Trigonal CsGeBiBr6 from first principles

The starting structure is a calculated one from the Alexandria database (agm005092307).

Our DFT code relaxed the cell in HSE06, with our DFT code's soft PAW datasets, plane waves to 420 eV, Gaussian smearing of 0.02 eV. A copy was also relaxed with r2SCAN (our DFT code), the machine-learned potential PET-MAD-S 1.6 and PBEsol (our DFT code).

Computing times, on virtual CPUs of a shared Intel Xeon server
Method | k-points | One run
HSE06 (our DFT code) | 4×4×3 | 4.3 min on 2 CPUs
PBEsol (our DFT code) | 4×4×3 | 83 s on 1 CPU
r2SCAN (our DFT code) | 4×4×3 | 1.9 min on 1 CPU
r2SCAN+rVV10 (our DFT code) | 4×4×3 | 1.9 min on 1 CPU
DD-RSH-CAM (VASP) | 2×2×2 | not given
PET-MAD-S 1.6 | n/a | under 1 s on 1 CPU
One run is the wall time to compute the 9-atom cell from scratch, at fixed geometry with those k-points, plus any analysis of its bands, orbitals and charges, which differs between methods. One run of DD-RSH-CAM (VASP) leaves out the run for its permittivity.

The formation energy's elemental references include the Br2 molecule.

Property | Method and value
Formation energy (eV/atom) | HSE06 gives −1.056, r2SCAN gives −1.152, PET-MAD-S 1.6 gives −1.156, PBEsol gives −1.080
Bulk modulus (GPa) | PET-MAD-S 1.6 gives 15, PBEsol gives 11
Mean electronic permittivity | PBEsol gives 3.83
Shear modulus (GPa) | PET-MAD-S 1.6 gives 4, PBEsol gives 4

At 0 K, PBEsol finds a vibration that is very soft or unstable.

The crystal is trigonal (P312). Its primitive cell in POSCAR format:
CsGeBiBr6
1.0
7.3686 0 0
-3.6843 6.3814 0
0 0 8.1798
Ge Br Cs Bi
1 6 1 1
Direct
0.6667 0.3333 0.5
0.3767 0.0047 0.7024
0.9953 0.372 0.7024
0.628 0.6233 0.7024
0.9953 0.6233 0.2976
0.628 0.0047 0.2976
0.3767 0.372 0.2976
0 0 0
0.3333 0.6667 0.5

Cs has 6 Br at 3.68 Å; Ge has 6 Br at 2.83 Å; Bi has 6 Br at 2.87 Å.